Relaxed structures: In2AlAs2Sb

Superlattices of In2AlAs2Sb and In2GaAs2Sb were built with (0001) interfaces. Each has n planes of Al and then n of Ga, and n was varied. Indices refer to the conventional cell of the ordered crystal (P3m1). Each stands free: its atoms and lattice relaxed, so the two kinds of layer share one in-plane lattice. The two pure crystals are given unstrained, in the same structure.

In2AlAs2Sb (P3m1), relaxed in r2SCAN (VASP):
{"group": "P3m1", "cell": {"a": 4.34, "c": 10.582}, "sites": [["Al", "1a", 0, 0, 0.9037], ["As", "1a", 0, 0, 0.672], ["As", "1c", "2/3", "1/3", 0.3397], ["In", "1b", "1/3", "2/3", 0.2565], ["In", "1c", "2/3", "1/3", 0.5892], ["Sb", "1b", "1/3", "2/3", 0.9887]]}

In4AlGaAs4Sb2 (P3m1), 1 + 1 superlattice, relaxed in r2SCAN (VASP):
{"group": "P3m1", "cell": {"a": 4.334, "c": 21.165}, "sites": [["Al", "1a", 0, 0, 0.9518], ["As", "1a", 0, 0, 0.3362], ["As", "1a", 0, 0, 0.8359], ["As", "1c", "2/3", "1/3", 0.1701], ["As", "1c", "2/3", "1/3", 0.6697], ["Ga", "1a", 0, 0, 0.4522], ["In", "1b", "1/3", "2/3", 0.1283], ["In", "1b", "1/3", "2/3", 0.628], ["In", "1c", "2/3", "1/3", 0.2949], ["In", "1c", "2/3", "1/3", 0.7944], ["Sb", "1b", "1/3", "2/3", 0.4941], ["Sb", "1b", "1/3", "2/3", 0.9944]]}

In4AlGaAs4Sb2 (P3m1), 2 + 2 superlattice, relaxed in PBEsol (Quantum ESPRESSO):
{"group": "P3m1", "cell": {"a": 4.323, "c": 42.118}, "sites": [["Al", "1a", 0, 0, 0.7261], ["Al", "1a", 0, 0, 0.9762], ["As", "1a", 0, 0, 0.168], ["As", "1a", 0, 0, 0.4179], ["As", "1a", 0, 0, 0.6678], ["As", "1a", 0, 0, 0.918], ["As", "1c", "2/3", "1/3", 0.0849], ["As", "1c", "2/3", "1/3", 0.3348], ["As", "1c", "2/3", "1/3", 0.5847], ["As", "1c", "2/3", "1/3", 0.8349], ["Ga", "1a", 0, 0, 0.2261], ["Ga", "1a", 0, 0, 0.4761], ["In", "1b", "1/3", "2/3", 0.0642], ["In", "1b", "1/3", "2/3", 0.3141], ["In", "1b", "1/3", "2/3", 0.5641], ["In", "1b", "1/3", "2/3", 0.8142], ["In", "1c", "2/3", "1/3", 0.1474], ["In", "1c", "2/3", "1/3", 0.3973], ["In", "1c", "2/3", "1/3", 0.6473], ["In", "1c", "2/3", "1/3", 0.8974], ["Sb", "1b", "1/3", "2/3", 0.2471], ["Sb", "1b", "1/3", "2/3", 0.497], ["Sb", "1b", "1/3", "2/3", 0.7472], ["Sb", "1b", "1/3", "2/3", 0.9973]]}

In4AlGaAs4Sb2 (P3m1), 2 + 2 superlattice, relaxed in r2SCAN (VASP):
{"group": "P3m1", "cell": {"a": 4.336, "c": 42.29}, "sites": [["Al", "1a", 0, 0, 0.7259], ["Al", "1a", 0, 0, 0.976], ["As", "1a", 0, 0, 0.1681], ["As", "1a", 0, 0, 0.418], ["As", "1a", 0, 0, 0.6679], ["As", "1a", 0, 0, 0.918], ["As", "1c", "2/3", "1/3", 0.0851], ["As", "1c", "2/3", "1/3", 0.3349], ["As", "1c", "2/3", "1/3", 0.5848], ["As", "1c", "2/3", "1/3", 0.8349], ["Ga", "1a", 0, 0, 0.2262], ["Ga", "1a", 0, 0, 0.476], ["In", "1b", "1/3", "2/3", 0.0642], ["In", "1b", "1/3", "2/3", 0.3141], ["In", "1b", "1/3", "2/3", 0.564], ["In", "1b", "1/3", "2/3", 0.8141], ["In", "1c", "2/3", "1/3", 0.1476], ["In", "1c", "2/3", "1/3", 0.3974], ["In", "1c", "2/3", "1/3", 0.6472], ["In", "1c", "2/3", "1/3", 0.8973], ["Sb", "1b", "1/3", "2/3", 0.2471], ["Sb", "1b", "1/3", "2/3", 0.4969], ["Sb", "1b", "1/3", "2/3", 0.7471], ["Sb", "1b", "1/3", "2/3", 0.9972]]}

In2GaAs2Sb (P3m1), relaxed in PBEsol (Quantum ESPRESSO):
{"group": "P3m1", "cell": {"a": 4.313, "c": 10.552}, "sites": [["As", "1a", 0, 0, 0.6721], ["As", "1c", "2/3", "1/3", 0.3395], ["Ga", "1a", 0, 0, 0.9044], ["In", "1b", "1/3", "2/3", 0.2561], ["In", "1c", "2/3", "1/3", 0.5891], ["Sb", "1b", "1/3", "2/3", 0.9888]]}

In2GaAs2Sb (P3m1), relaxed in r2SCAN (VASP):
{"group": "P3m1", "cell": {"a": 4.328, "c": 10.586}, "sites": [["As", "1a", 0, 0, 0.6723], ["As", "1c", "2/3", "1/3", 0.3397], ["Ga", "1a", 0, 0, 0.9042], ["In", "1b", "1/3", "2/3", 0.2561], ["In", "1c", "2/3", "1/3", 0.5895], ["Sb", "1b", "1/3", "2/3", 0.9883]]}
